Computed properties of PbSrSb4O12 (P-31m)

This crystal was modelled from BaCaSb4O12 (P-31m; itself made from CaSb2O6 by substitution) by replacing Ba by Pb, then replacing Ca by Sr.

How was it computed?
Structure relaxed by PBEsol in the program GPAW. Also run on that structure: the hybrid HSE06@PBE (GPAW). Relaxed separately: the machine-learned potential SevenNet-l3i5.

Computing times, on virtual CPUs of a shared server
Method | k-points | One run
PBEsol (GPAW) | 5×5×2 | 3.5 min on 6 CPUs
rSCAN (VASP) | 5×5×2 | not given
HSE06@PBE (GPAW) | 3×3×1 | 2.1 min on 6 CPUs
SevenNet-l3i5 | n/a | 1 s on 1 CPU
One run is the wall time to compute the 18-atom cell from scratch, at fixed geometry with those k-points, plus any analysis of its bands, orbitals and charges, which differs between methods.

The HSE06@PBE k-mesh misses a band edge, which was reached by a step of 0.52 eV along the PBEsol bands. Spin-orbit coupling is left out of the properties listed below, though the crystal holds Pb.

Where are the atoms?
data_PbSrSb4O12
_symmetry_space_group_name_H-M 'P-31m'
_symmetry_Int_Tables_number 162
_cell_length_a 5.301
_cell_length_b 5.301
_cell_length_c 10.74
_cell_angle_alpha 90
_cell_angle_beta 90
_cell_angle_gamma 120
loop_
_atom_site_label
_atom_site_fract_x
_atom_site_fract_y
_atom_site_fract_z
O1 0 0.6228 0.3539
O2 0 0.3785 0.1468
Sr1 0 0 0.5
Sb1 0.3333 0.6667 0.2505
Pb1 0 0 0

What does the calculation predict?
Property | Method and value
Band gap (eV) | PBEsol gives 2.40, HSE06@PBE gives 3.69
Formation energy (eV/atom) | PBEsol gives −1.730, SevenNet-l3i5 gives −1.679
Volume per atom (Å³) | PBEsol gives 14.52, SevenNet-l3i5 gives 15.17
Bulk modulus (GPa) | SevenNet-l3i5 gives 90
Harmonic-mean electron mass (m_e) | PBEsol gives 0.394

In PBEsol the gap is indirect; the valence edge is mainly O p and Pb s; the conduction edge is mainly Sb s, O p and O s.

What is known of its stability?
At 0 K, SevenNet-l3i5 finds no imaginary vibration in a supercell of 72 atoms.